Relaxed structures: CaMg2Bi2

In CaMg2Bi2, every Bi atom was replaced by N, As or Sb. Each began in the structure of CaMg2Bi2, and the atoms and the lattice relaxed within its symmetry.

CaMg2Bi2 (P-3m1), relaxed in PBEsol+D3(BJ)-ATM:
{"group": "P-3m1", "cell": {"a": 4.672, "c": 7.456}, "sites": [["Bi", "2d", "1/3", "2/3", 0.2348], ["Ca", "1a", 0, 0, 0], ["Mg", "2d", "1/3", "2/3", 0.629]]}

CaMg2Bi2 (P-3m1), relaxed in r2SCAN+D4:
{"group": "P-3m1", "cell": {"a": 4.733, "c": 7.667}, "sites": [["Bi", "2d", "1/3", "2/3", 0.2415], ["Ca", "1a", 0, 0, 0], ["Mg", "2d", "1/3", "2/3", 0.6283]]}

CaMg2N2 (P-3m1), relaxed in r2SCAN+D4:
{"group": "P-3m1", "cell": {"a": 3.521, "c": 6.036}, "sites": [["Ca", "1a", 0, 0, 0], ["Mg", "2d", "1/3", "2/3", 0.6403], ["N", "2d", "1/3", "2/3", 0.2667]]}

CaMg2Sb2 (P-3m1), relaxed in PBEsol+D3(BJ)-ATM:
{"group": "P-3m1", "cell": {"a": 4.58, "c": 7.324}, "sites": [["Ca", "1a", 0, 0, 0], ["Mg", "2d", "1/3", "2/3", 0.6319], ["Sb", "2d", "1/3", "2/3", 0.2393]]}

CaMg2Sb2 (P-3m1), relaxed in r2SCAN+D4:
{"group": "P-3m1", "cell": {"a": 4.643, "c": 7.531}, "sites": [["Ca", "1a", 0, 0, 0], ["Mg", "2d", "1/3", "2/3", 0.6311], ["Sb", "2d", "1/3", "2/3", 0.2456]]}

CaMg2Sb2 (P-3m1), held on the lattice of CaMg2Bi2, relaxed in r2SCAN+D4:
{"group": "P-3m1", "cell": {"a": 4.733, "c": 7.667}, "sites": [["Ca", "1a", 0, 0, 0], ["Mg", "2d", "1/3", "2/3", 0.6313], ["Sb", "2d", "1/3", "2/3", 0.2481]]}
